Relaxed structures: CrMoCN

One point defect at a time was put into CrMoCN: Cr vacancy; Mo-on-Cr antisite; O interstitial. The perfect cell has 32 atoms. Its lattice was held, and the atoms relaxed.

CrMoCN (Pmm2), relaxed in PBE:
{"group": "Pmm2", "cell": {"a": 2.718, "b": 2.812, "c": 4.853}, "sites": [["C", "1a", 0, 0, 0.8198], ["Cr", "1c", 0.5, 0, 0.4991], ["Mo", "1d", 0.5, 0.5, 0.0031], ["N", "1b", 0, 0.5, 0.3446]]}

A neutral Cr vacancy in CrMoCN (Pmm2), 32-atom cell, relaxed in PBE:
{"group": "Fmm2", "cell": {"a": 10.872, "b": 11.249, "c": 9.706}, "sites": [["C", "8d", 0.1233, 0, 0.963], ["C", "8d", 0.1307, 0, 0.4635], ["C", "16e", 0.1229, 0.2499, 0.4658], ["Cr", "4a", 0, 0, 0.1234], ["Cr", "8b", 0.25, 0.25, 0.1274], ["Cr", "8c", 0, 0.247, 0.1255], ["Cr", "8d", 0.2459, 0, 0.6246], ["Mo", "8c", 0, 0.1234, 0.3771], ["Mo", "8c", 0, 0.1254, 0.8696], ["Mo", "16e", 0.2499, 0.1251, 0.3736], ["N", "16e", 0.1223, 0.1237, 0.2036], ["N", "16e", 0.1347, 0.1291, 0.7027]]}

A neutral Mo-on-Cr antisite in CrMoCN (Pmm2), 32-atom cell, spin-polarized, relaxed in PBE:
{"group": "Fmm2", "cell": {"a": 10.872, "b": 11.249, "c": 9.706}, "sites": [["C", "8d", 0.1248, 0, 0.965], ["C", "8d", 0.1269, 0, 0.4616], ["C", "16e", 0.1253, 0.2496, 0.4654], ["Cr", "4a", 0, 0, 0.1253], ["Cr", "8b", 0.25, 0.25, 0.1252], ["Cr", "8c", 0, 0.2484, 0.1256], ["Cr", "8d", 0.2472, 0, 0.125], ["Mo", "4a", 0, 0, 0.6267], ["Mo", "8c", 0, 0.1255, 0.3717], ["Mo", "8c", 0, 0.1262, 0.8759], ["Mo", "16e", 0.2499, 0.1255, 0.8735], ["N", "16e", 0.1249, 0.1247, 0.202], ["N", "16e", 0.1264, 0.1279, 0.7045]]}

A neutral O interstitial in CrMoCN (Pmm2), 32-atom cell, spin-polarized, relaxed in PBE:
33
Lattice="0 5.4362 4.8531 0 -5.4362 4.8531 5.6247 0 4.8531" pbc="T T T"
N 1.485 0 1.563
Cr 0 -1.483 2.266
Cr 0 1.483 2.266
O 0.002 0 3.288
C 0 -2.693 3.994
C 2.77 0 3.997
C 0 2.693 3.994
C 0 0 4.595
Mo 1.456 -1.387 4.969
Mo 1.456 1.387 4.969
N 4.141 0 6.416
N 1.431 -2.726 6.537
N 4.193 -2.71 6.537
N 1.431 2.726 6.537
N 4.193 2.71 6.537
N 1.44 0 6.616
Cr 2.807 -4.09 7.28
Cr 0 -1.362 7.306
Cr 2.818 -1.346 7.28
Cr 2.818 1.346 7.28
Cr 0 1.362 7.306
Cr 2.807 4.09 7.28
C 2.812 -2.718 8.821
C 0 0 8.809
C 2.812 2.718 8.821
C 2.855 0 8.85
Mo 4.205 -4.077 9.69
Mo 1.42 -1.359 9.69
Mo 1.42 1.359 9.69
Mo 4.205 4.077 9.69
Mo 4.168 -1.387 9.822
Mo 4.168 1.387 9.822
N 4.184 0 11.469
